Relaxed structures from a DFT study of Mo on In's site in InN (P63mc)

They can include metastable forms and reference structures, such as a clean host or a free molecule. Learned potentials proposed many of the starting structures, and made any amorphous part.

A periodic cell (In35MoN36, charge +3), relaxed in r2SCAN:
72
Lattice="10.6423 0 0 5.3212 9.2165 0 0 0 11.4437" pbc="T T T"
In 3.593 2.094 0.005
In 7.068 2.091 0.001
In 8.822 5.14 0.004
In 12.479 5.135 0.002
In 7.09 8.137 0.006
In 14.215 8.145 0.002
In 10.654 8.197 0.014
N 10.643 2.046 1.871
N 3.546 2.05 2.147
N 7.1 2.052 2.144
N 8.87 5.117 2.144
N 12.419 5.114 2.144
N 7.095 8.192 2.146
N 14.198 8.191 2.144
N 5.323 5.119 2.158
N 10.646 8.192 2.17
In 1.829 0.992 2.851
In 5.323 1.019 2.864
In 8.812 0.99 2.853
In 3.556 4.099 2.869
In 7.09 4.1 2.869
In 10.644 4.158 2.853
In 5.324 7.16 2.868
In 8.877 7.171 2.865
In 12.414 7.169 2.863
N 1.77 1.032 4.993
N 5.329 1.033 5.026
N 8.886 1.032 4.993
N 3.551 4.098 5.029
N 7.107 4.098 5.03
N 10.649 4.087 4.995
N 5.331 7.177 5.029
N 8.873 7.17 5.028
N 12.43 7.169 5.026
In 3.554 2.053 5.71
In 7.103 2.054 5.711
In 10.649 2.051 5.696
In 5.33 5.125 5.703
In 8.877 5.124 5.712
In 12.424 5.124 5.71
In 7.103 8.196 5.712
In 10.652 8.197 5.704
In 14.199 8.195 5.71
N 3.539 2.038 7.901
N 7.107 2.039 7.902
N 10.643 2.043 7.874
N 5.323 5.116 7.873
N 8.882 5.111 7.905
N 12.408 5.112 7.901
N 7.098 8.201 7.904
N 10.646 8.189 7.873
N 14.192 8.2 7.9
In 1.766 1.028 8.52
In 8.879 1.025 8.522
In 3.558 4.099 8.55
In 10.646 4.08 8.517
In 5.323 1.01 8.552
In 7.089 4.098 8.551
In 5.322 7.155 8.552
In 8.882 7.171 8.553
In 12.409 7.172 8.553
N 5.328 1.023 10.736
N 3.555 4.098 10.721
N 7.105 4.099 10.722
N 5.331 7.171 10.724
N 8.886 7.177 10.733
N 12.421 7.173 10.736
N 9.08 1.149 10.833
N 1.569 1.164 10.834
N 10.661 3.843 10.829
Mo 10.647 2.049 11.436
In 5.33 5.122 11.438

A periodic cell (In69MoN70, charge +3), relaxed in r2SCAN:
140
Lattice="10.6423 6.1444 -5.7219 3.5474 12.2887 5.7219 12.4161 -3.0722 5.7219" pbc="T T T"
N 10.643 8.194 -3.866
N 8.882 5.131 -3.587
N 12.411 5.128 -3.584
In 7.092 4.092 -2.886
In 10.645 4.084 -2.868
In 8.821 7.142 -2.878
In 12.465 7.142 -2.881
N 7.099 4.099 -0.722
N 10.646 4.096 -0.708
N 14.199 4.099 -0.709
N 17.773 4.096 -0.715
N 8.886 7.178 -0.741
N 12.401 7.178 -0.744
N 15.961 7.168 -0.719
N 10.646 10.221 -0.742
N 14.193 10.24 -0.713
N 12.417 13.308 -0.718
N 1.549 1.155 -0.628
In 10.635 2.046 -0.02
In 14.19 2.049 -0.023
In 3.578 2.085 -0.012
In 7.083 2.051 -0.03
In 5.335 5.127 -0.026
In 8.872 5.12 -0.023
In 12.419 5.122 -0.024
In 15.973 5.124 -0.025
In 19.484 5.159 -0.011
In 7.096 8.195 -0.022
In 10.644 8.193 0.001
In 14.19 8.196 -0.02
In 17.722 8.203 -0.021
In 8.873 11.266 -0.024
In 12.421 11.262 -0.018
In 15.969 11.268 -0.015
In 14.192 14.317 -0.021
N 3.536 2.051 2.133
N 7.086 2.052 2.138
N 17.744 2.051 2.144
N 1.771 5.106 2.133
N 5.317 5.117 2.139
N 8.869 5.122 2.142
N 12.416 5.128 2.141
N 15.967 5.119 2.146
N 19.524 5.126 2.136
N 7.097 8.191 2.143
N 14.185 8.189 2.146
N 17.738 8.187 2.147
N 21.287 8.182 2.138
N 8.876 11.261 2.142
N 12.412 11.263 2.146
N 19.512 11.259 2.148
N 10.645 14.341 2.146
N 14.187 14.341 2.147
N 17.734 14.341 2.148
N 5.322 -1.023 2.152
N 10.648 2.044 2.172
N 14.181 2.043 2.17
N 10.642 8.191 2.155
N 15.962 11.264 2.157
In 5.328 1.02 2.839
In 8.855 1.032 2.823
In 12.415 1.014 2.777
In 15.973 1.029 2.821
In 7.094 4.101 2.836
In 10.645 4.107 2.829
In 14.185 4.106 2.827
In 17.731 4.095 2.836
In 5.325 7.165 2.835
In 8.868 7.167 2.846
In 12.416 7.172 2.849
In 15.959 7.17 2.84
In 23.059 7.225 2.843
In 7.106 10.237 2.829
In 10.646 10.239 2.849
In 14.186 10.238 2.838
In 17.737 10.238 2.839
In 21.283 10.252 2.844
In 8.877 13.305 2.827
In 12.416 13.308 2.841
In 15.962 13.314 2.839
In 19.505 13.308 2.84
In 17.748 16.377 2.843
In 3.559 4.102 2.853
In 19.499 7.177 2.855
N 8.872 1.023 4.994
N 15.96 1.02 4.991
N 7.099 4.095 5.004
N 10.66 4.069 5.003
N 14.169 4.064 5.001
N 17.742 4.095 5
N 5.324 7.17 5.004
N 8.868 7.166 5.013
N 12.416 7.162 5.02
N 15.958 7.156 5.017
N 19.513 7.17 5.014
N 3.55 10.241 4.994
N 10.639 10.24 5.02
N 14.185 10.235 5.017
N 17.742 10.233 5.018
N 21.294 10.245 5.012
N 7.082 10.265 5.004
N 8.833 13.309 5.002
N 12.406 13.312 5.018
N 15.961 13.318 5.018
N 19.515 13.313 5.019
N 23.079 13.341 5.007
N 10.863 -1.922 5.092
N 12.417 0.763 5.09
Mo 12.415 -1.025 5.699
In 10.592 2.06 5.713
In 14.237 2.054 5.71
In 8.868 5.118 5.7
In 12.414 5.121 5.707
In 15.96 5.107 5.691
In 7.093 8.192 5.699
In 10.639 8.189 5.706
In 14.187 8.188 5.7
In 17.732 8.185 5.701
In 5.307 11.213 5.713
In 8.869 11.261 5.706
In 12.412 11.262 5.701
In 15.963 11.263 5.664
In 19.513 11.262 5.699
In 23.068 11.269 5.698
In 21.287 14.337 5.698
In 24.854 14.292 5.71
N 12.418 5.118 7.874
N 15.962 5.108 7.86
N 10.637 8.189 7.877
N 14.191 8.201 7.895
N 17.736 8.198 7.893
N 12.425 11.262 7.895
N 15.964 11.265 7.86
N 19.503 11.259 7.893
In 15.964 7.15 8.543
In 14.199 10.245 8.501
In 17.728 10.243 8.499
In 14.19 4.101 8.562
In 12.408 7.168 8.555
In 10.639 10.232 8.555

A periodic cell (In35MoN36, charge +3), relaxed in HSE06:
72
Lattice="10.6423 0 0 5.3212 9.2165 0 0 0 11.4437" pbc="T T T"
In 3.588 2.092 0.006
In 7.072 2.09 0.006
In 8.824 5.135 0.008
In 12.477 5.132 0.007
In 7.087 8.143 0.006
In 14.215 8.148 0.005
In 10.652 8.197 0.012
N 10.644 2.047 1.851
N 3.548 2.05 2.146
N 7.1 2.052 2.148
N 8.868 5.117 2.147
N 12.421 5.114 2.147
N 7.095 8.19 2.145
N 14.198 8.19 2.146
N 5.324 5.118 2.154
N 10.646 8.191 2.168
In 1.834 0.989 2.844
In 8.811 0.988 2.848
In 10.643 4.161 2.847
In 5.323 1.017 2.866
In 3.557 4.099 2.872
In 7.089 4.1 2.874
In 5.325 7.158 2.87
In 8.878 7.172 2.867
In 12.413 7.17 2.866
N 1.773 1.031 4.986
N 5.33 1.032 5.027
N 8.883 1.031 4.989
N 3.552 4.098 5.03
N 7.107 4.098 5.032
N 10.649 4.091 4.989
N 5.33 7.176 5.029
N 8.874 7.17 5.029
N 12.429 7.17 5.027
In 3.556 2.054 5.709
In 7.102 2.055 5.713
In 10.65 2.051 5.68
In 5.329 5.124 5.708
In 8.874 5.125 5.713
In 12.426 5.124 5.711
In 7.102 8.194 5.71
In 10.652 8.197 5.71
In 14.2 8.193 5.711
N 3.538 2.038 7.9
N 7.108 2.039 7.905
N 10.644 2.044 7.859
N 5.324 5.117 7.877
N 8.884 5.112 7.906
N 12.407 5.112 7.902
N 7.099 8.204 7.901
N 10.645 8.19 7.88
N 14.192 8.201 7.902
In 1.763 1.03 8.509
In 8.883 1.028 8.513
In 10.646 4.076 8.509
In 5.323 1.012 8.556
In 3.556 4.097 8.55
In 7.091 4.098 8.553
In 5.325 7.159 8.551
In 8.88 7.172 8.556
In 12.41 7.171 8.556
N 5.33 1.027 10.742
N 3.553 4.097 10.725
N 7.107 4.098 10.727
N 5.331 7.174 10.727
N 8.881 7.172 10.74
N 12.424 7.17 10.741
N 1.552 1.174 10.834
N 9.093 1.156 10.834
N 10.662 3.826 10.831
Mo 10.645 2.049 11.434
In 5.329 5.123 11.434

A periodic cell (In35MoN36, charge +2, net moment 1 μB), relaxed in HSE06:
72
Lattice="10.6423 0 0 5.3212 9.2165 0 0 0 11.4437" pbc="T T T"
In 3.589 2.091 0.005
In 7.071 2.091 0.003
In 8.819 5.137 0.005
In 12.479 5.133 0.007
In 7.089 8.137 0.005
In 14.214 8.143 0.006
In 10.649 8.198 0.015
N 10.644 2.048 1.855
N 3.549 2.052 2.147
N 7.1 2.053 2.146
N 8.87 5.116 2.145
N 12.42 5.115 2.147
N 7.096 8.188 2.144
N 14.198 8.19 2.146
N 5.324 5.12 2.16
N 10.647 8.193 2.172
In 1.835 0.987 2.841
In 8.811 0.989 2.847
In 10.643 4.162 2.847
In 5.325 1.02 2.866
In 3.557 4.099 2.872
In 7.09 4.099 2.872
In 5.324 7.16 2.871
In 8.878 7.17 2.866
In 12.414 7.17 2.866
N 1.771 1.03 4.984
N 5.328 1.032 5.028
N 8.883 1.03 4.988
N 3.55 4.098 5.032
N 7.106 4.098 5.032
N 10.649 4.087 4.988
N 5.328 7.176 5.032
N 8.873 7.17 5.027
N 12.428 7.168 5.027
In 10.65 2.049 5.684
In 3.554 2.052 5.708
In 7.102 2.053 5.71
In 5.329 5.123 5.707
In 8.876 5.124 5.711
In 12.423 5.123 5.712
In 7.102 8.194 5.711
In 10.651 8.197 5.707
In 14.199 8.194 5.712
N 3.541 2.041 7.9
N 7.109 2.041 7.902
N 10.646 2.046 7.862
N 5.324 5.118 7.877
N 8.885 5.113 7.903
N 12.407 5.113 7.902
N 7.099 8.204 7.904
N 10.647 8.192 7.876
N 14.193 8.204 7.904
In 1.766 1.03 8.511
In 8.883 1.03 8.514
In 10.646 4.079 8.515
In 5.324 1.012 8.556
In 3.557 4.099 8.553
In 7.092 4.099 8.553
In 5.324 7.158 8.553
In 8.883 7.172 8.555
In 12.409 7.172 8.556
N 5.329 1.026 10.74
N 3.553 4.098 10.726
N 7.103 4.099 10.726
N 5.329 7.174 10.726
N 8.884 7.173 10.736
N 12.418 7.172 10.741
N 9.093 1.149 10.829
N 1.555 1.167 10.828
N 10.66 3.83 10.836
Mo 10.647 2.045 11.433
In 5.329 5.123 11.441

A periodic cell (In35MoN36, charge +3), relaxed in DD-RSH-CAM:
72
Lattice="10.6423 0 0 5.3212 9.2165 0 0 0 11.4437" pbc="T T T"
In 3.585 2.092 0.006
In 7.076 2.091 0.006
In 8.826 5.133 0.008
In 12.476 5.129 0.007
In 7.086 8.146 0.006
In 10.651 8.197 0.012
In 14.217 8.151 0.005
N 10.644 2.047 1.843
N 3.549 2.05 2.147
N 7.099 2.052 2.149
N 8.867 5.117 2.148
N 12.421 5.114 2.148
N 7.095 8.189 2.145
N 14.198 8.189 2.147
N 5.323 5.118 2.155
N 10.646 8.191 2.169
In 1.832 0.99 2.839
In 8.812 0.989 2.844
In 10.643 4.16 2.843
In 5.323 1.017 2.866
In 3.557 4.099 2.872
In 7.089 4.1 2.874
In 5.325 7.158 2.87
In 8.878 7.171 2.867
In 12.414 7.17 2.865
N 1.773 1.031 4.984
N 5.33 1.032 5.028
N 8.883 1.031 4.987
N 3.552 4.098 5.031
N 7.107 4.099 5.033
N 10.65 4.091 4.988
N 5.331 7.176 5.029
N 8.875 7.171 5.029
N 12.429 7.17 5.028
In 3.555 2.054 5.709
In 7.102 2.055 5.713
In 10.65 2.051 5.678
In 5.329 5.124 5.708
In 8.875 5.125 5.713
In 12.426 5.124 5.711
In 7.102 8.194 5.709
In 10.652 8.197 5.71
In 14.2 8.193 5.711
N 3.538 2.037 7.9
N 7.108 2.038 7.905
N 10.643 2.043 7.855
N 5.323 5.117 7.878
N 8.884 5.112 7.907
N 12.406 5.112 7.902
N 7.099 8.204 7.901
N 10.645 8.19 7.881
N 14.192 8.201 7.902
In 1.761 1.031 8.511
In 8.885 1.029 8.514
In 10.646 4.074 8.51
In 5.323 1.013 8.557
In 3.555 4.096 8.551
In 7.091 4.098 8.554
In 5.325 7.16 8.552
In 8.88 7.172 8.557
In 12.41 7.171 8.557
N 5.33 1.028 10.744
N 3.554 4.097 10.726
N 7.106 4.098 10.728
N 5.331 7.174 10.727
N 8.88 7.172 10.741
N 12.425 7.17 10.743
N 1.545 1.178 10.835
N 9.101 1.16 10.836
N 10.662 3.818 10.832
Mo 10.645 2.049 11.434
In 5.329 5.123 11.435

A periodic cell (In35MoN36, charge +2, net moment 1 μB), relaxed in DD-RSH-CAM:
72
Lattice="10.6423 0 0 5.3212 9.2165 0 0 0 11.4437" pbc="T T T"
In 3.588 2.092 0.006
In 7.073 2.092 0.004
In 8.819 5.135 0.006
In 12.478 5.131 0.007
In 7.087 8.139 0.006
In 14.216 8.145 0.006
In 10.649 8.198 0.015
N 10.644 2.048 1.847
N 3.55 2.052 2.148
N 7.099 2.054 2.146
N 8.868 5.117 2.145
N 12.421 5.115 2.148
N 7.095 8.187 2.145
N 14.198 8.189 2.147
N 5.324 5.12 2.161
N 10.647 8.193 2.173
In 1.834 0.988 2.838
In 8.811 0.989 2.843
In 10.643 4.161 2.843
In 5.325 1.02 2.866
In 3.557 4.099 2.872
In 7.091 4.099 2.872
In 5.324 7.159 2.871
In 8.878 7.17 2.866
In 12.414 7.17 2.866
N 1.772 1.03 4.982
N 5.328 1.032 5.028
N 8.884 1.03 4.987
N 3.55 4.098 5.033
N 7.107 4.098 5.033
N 10.649 4.088 4.987
N 5.329 7.176 5.032
N 8.874 7.17 5.029
N 12.428 7.169 5.028
In 10.65 2.049 5.682
In 3.554 2.052 5.708
In 7.103 2.053 5.71
In 5.329 5.123 5.707
In 8.876 5.123 5.711
In 12.423 5.123 5.711
In 7.102 8.195 5.71
In 10.651 8.197 5.707
In 14.199 8.195 5.712
N 3.54 2.04 7.9
N 7.109 2.041 7.902
N 10.646 2.045 7.859
N 5.324 5.118 7.878
N 8.885 5.112 7.904
N 12.407 5.113 7.903
N 7.099 8.204 7.904
N 10.647 8.192 7.877
N 14.193 8.204 7.904
In 1.764 1.031 8.512
In 8.885 1.031 8.514
In 10.646 4.077 8.514
In 5.324 1.012 8.557
In 3.556 4.099 8.553
In 7.092 4.099 8.553
In 5.324 7.158 8.554
In 8.882 7.172 8.556
In 12.409 7.172 8.557
N 5.329 1.026 10.741
N 3.553 4.098 10.726
N 7.103 4.099 10.726
N 5.329 7.173 10.727
N 8.883 7.173 10.737
N 12.419 7.172 10.742
N 1.549 1.171 10.83
N 9.101 1.155 10.832
N 10.66 3.821 10.837
Mo 10.648 2.046 11.434
In 5.329 5.123 11.441
